Relaxed structures: ZrSn4S4Se6

In ZrSn4S4Se6, one Se atom in 18 (site 4 of 6) was replaced by P or Sb. All runs used one cell of 45 atoms, in which the atoms and the lattice relaxed.

ZrSn4S4Se6 (P3m1), relaxed in r2SCAN+D3(BJ)-ATM:
{"group": "P3m1", "cell": {"a": 3.759, "c": 30.743}, "sites": [["S", "1b", "1/3", "2/3", 0.5535], ["S", "1b", "1/3", "2/3", 0.9519], ["S", "1c", "2/3", "1/3", 0.2491], ["S", "1c", "2/3", "1/3", 0.6465], ["Se", "1b", "1/3", "2/3", 0.1507], ["Se", "1b", "1/3", "2/3", 0.3493], ["Se", "1b", "1/3", "2/3", 0.7471], ["Se", "1c", "2/3", "1/3", 0.0489], ["Se", "1c", "2/3", "1/3", 0.4531], ["Se", "1c", "2/3", "1/3", 0.8508], ["Sn", "1a", 0, 0, 0.2024], ["Sn", "1a", 0, 0, 0.4012], ["Sn", "1a", 0, 0, 0.6], ["Sn", "1a", 0, 0, 0.7989], ["Zr", "1a", 0, 0, 0.9966]]}

P substituting for Se (site 4 of 6) in ZrSn4S4Se6 (P3m1), 1 in 18, spin-polarized, relaxed in r2SCAN+D3(BJ):
{"group": "P31m", "cell": {"a": 6.483, "c": 30.619}, "sites": [["P", "1a", 0, 0, 0.6499], ["S", "1a", 0, 0, 0.0486], ["S", "1a", 0, 0, 0.4467], ["S", "2b", "1/3", "2/3", 0.0486], ["S", "2b", "1/3", "2/3", 0.4465], ["S", "3c", 0, 0.6667, 0.7507], ["S", "3c", 0, 0.667, 0.3529], ["Se", "1a", 0, 0, 0.2532], ["Se", "1a", 0, 0, 0.8498], ["Se", "2b", "1/3", "2/3", 0.2532], ["Se", "2b", "1/3", "2/3", 0.6523], ["Se", "2b", "1/3", "2/3", 0.8499], ["Se", "3c", 0, 0.6575, 0.5459], ["Se", "3c", 0, 0.6667, 0.1487], ["Se", "3c", 0, 0.6667, 0.9509], ["Sn", "3c", 0, 0.3239, 0.5992], ["Sn", "3c", 0, 0.3333, 0.201], ["Sn", "3c", 0, 0.3334, 0.3998], ["Sn", "3c", 0, 0.3335, 0.7978], ["Zr", "3c", 0, "1/3", 0.0035]]}

P substituting for Se (site 4 of 6) in ZrSn4S4Se6 (P3m1), 1 in 18, spin-polarized, relaxed in rVV10:
{"group": "P31m", "cell": {"a": 6.645, "c": 29.793}, "sites": [["P", "1a", 0, 0, 0.652], ["S", "1a", 0, 0, 0.0479], ["S", "1a", 0, 0, 0.4513], ["S", "2b", "1/3", "2/3", 0.048], ["S", "2b", "1/3", "2/3", 0.4511], ["S", "3c", 0, 0.6671, 0.353], ["S", "3c", 0, 0.6688, 0.744], ["Se", "1a", 0, 0, 0.2578], ["Se", "1a", 0, 0, 0.8486], ["Se", "2b", "1/3", "2/3", 0.2578], ["Se", "2b", "1/3", "2/3", 0.656], ["Se", "2b", "1/3", "2/3", 0.8482], ["Se", "3c", 0, 0.6583, 0.5451], ["Se", "3c", 0, 0.6666, 0.9477], ["Se", "3c", 0, 0.6666, 0.1479], ["Sn", "3c", 0, 0.3265, 0.6015], ["Sn", "3c", 0, 0.3327, 0.7936], ["Sn", "3c", 0, 0.3332, 0.4021], ["Sn", "3c", 0, 0.3333, 0.2029], ["Zr", "3c", 0, 0.3334, 0.0023]]}

P substituting for Se (site 4 of 6) in ZrSn4S4Se6 (P3m1), 1 in 18, spin-polarized, relaxed in r2SCAN+D3(BJ)-ATM:
{"group": "P31m", "cell": {"a": 6.49, "c": 30.836}, "sites": [["P", "1a", 0, 0, 0.6497], ["S", "1a", 0, 0, 0.0482], ["S", "1a", 0, 0, 0.4463], ["S", "2b", "1/3", "2/3", 0.0482], ["S", "2b", "1/3", "2/3", 0.4461], ["S", "3c", 0, 0.6667, 0.7513], ["S", "3c", 0, 0.667, 0.3532], ["Se", "1a", 0, 0, 0.2526], ["Se", "1a", 0, 0, 0.8497], ["Se", "2b", "1/3", "2/3", 0.2526], ["Se", "2b", "1/3", "2/3", 0.6521], ["Se", "2b", "1/3", "2/3", 0.8497], ["Se", "3c", 0, 0.6574, 0.5464], ["Se", "3c", 0, 0.6667, 0.1489], ["Se", "3c", 0, 0.6667, 0.9512], ["Sn", "3c", 0, 0.324, 0.5994], ["Sn", "3c", 0, 0.3333, 0.2007], ["Sn", "3c", 0, 0.3334, 0.3997], ["Sn", "3c", 0, 0.3334, 0.798], ["Zr", "3c", 0, "1/3", 0.0034]]}

Sb substituting for Se (site 4 of 6) in ZrSn4S4Se6 (P3m1), 1 in 18, spin-polarized, relaxed in r2SCAN+D3(BJ):
{"group": "P31m", "cell": {"a": 6.505, "c": 30.723}, "sites": [["S", "1a", 0, 0, 0.0494], ["S", "1a", 0, 0, 0.4449], ["S", "2b", "1/3", "2/3", 0.0494], ["S", "2b", "1/3", "2/3", 0.4447], ["S", "3c", 0, 0.6655, 0.753], ["S", "3c", 0, 0.667, 0.3517], ["Sb", "1a", 0, 0, 0.6583], ["Se", "1a", 0, 0, 0.2529], ["Se", "1a", 0, 0, 0.8515], ["Se", "2b", "1/3", "2/3", 0.2529], ["Se", "2b", "1/3", "2/3", 0.6498], ["Se", "2b", "1/3", "2/3", 0.8518], ["Se", "3c", 0, 0.6606, 0.5431], ["Se", "3c", 0, 0.6667, 0.1491], ["Se", "3c", 0, 0.6667, 0.9524], ["Sn", "3c", 0, 0.3329, 0.5954], ["Sn", "3c", 0, 0.3333, 0.201], ["Sn", "3c", 0, 0.3334, 0.3983], ["Sn", "3c", 0, 0.3335, 0.8], ["Zr", "3c", 0, 0.3333, 0.0047]]}

Sb substituting for Se (site 4 of 6) in ZrSn4S4Se6 (P3m1), 1 in 18, spin-polarized, relaxed in rVV10:
{"group": "P31m", "cell": {"a": 6.646, "c": 30.212}, "sites": [["S", "1a", 0, 0, 0.0495], ["S", "1a", 0, 0, 0.4473], ["S", "2b", "1/3", "2/3", 0.0495], ["S", "2b", "1/3", "2/3", 0.447], ["S", "3c", 0, 0.6663, 0.7493], ["S", "3c", 0, 0.6672, 0.3503], ["Sb", "1a", 0, 0, 0.662], ["Se", "1a", 0, 0, 0.2564], ["Se", "1a", 0, 0, 0.8523], ["Se", "2b", "1/3", "2/3", 0.2564], ["Se", "2b", "1/3", "2/3", 0.6526], ["Se", "2b", "1/3", "2/3", 0.8525], ["Se", "3c", 0, 0.6607, 0.5409], ["Se", "3c", 0, 0.6666, 0.1481], ["Se", "3c", 0, 0.6667, 0.9507], ["Sn", "3c", 0, 0.3331, 0.7986], ["Sn", "3c", 0, 0.3333, 0.2023], ["Sn", "3c", 0, 0.3334, 0.3987], ["Sn", "3c", 0, 0.3337, 0.5954], ["Zr", "3c", 0, 0.3333, 0.0045]]}

Sb substituting for Se (site 4 of 6) in ZrSn4S4Se6 (P3m1), 1 in 18, spin-polarized, relaxed in r2SCAN+D3(BJ)-ATM:
{"group": "P31m", "cell": {"a": 6.511, "c": 30.958}, "sites": [["S", "1a", 0, 0, 0.0489], ["S", "1a", 0, 0, 0.4445], ["S", "2b", "1/3", "2/3", 0.0489], ["S", "2b", "1/3", "2/3", 0.4443], ["S", "3c", 0, 0.6656, 0.7536], ["S", "3c", 0, 0.667, 0.352], ["Sb", "1a", 0, 0, 0.658], ["Se", "1a", 0, 0, 0.2522], ["Se", "1a", 0, 0, 0.8514], ["Se", "2b", "1/3", "2/3", 0.2522], ["Se", "2b", "1/3", "2/3", 0.6496], ["Se", "2b", "1/3", "2/3", 0.8516], ["Se", "3c", 0, 0.6605, 0.5437], ["Se", "3c", 0, 0.6667, 0.1492], ["Se", "3c", 0, 0.6667, 0.9526], ["Sn", "3c", 0, 0.3329, 0.5956], ["Sn", "3c", 0, 0.3333, 0.2008], ["Sn", "3c", 0, 0.3334, 0.3982], ["Sn", "3c", 0, 0.3335, 0.8002], ["Zr", "3c", 0, 0.3333, 0.0046]]}
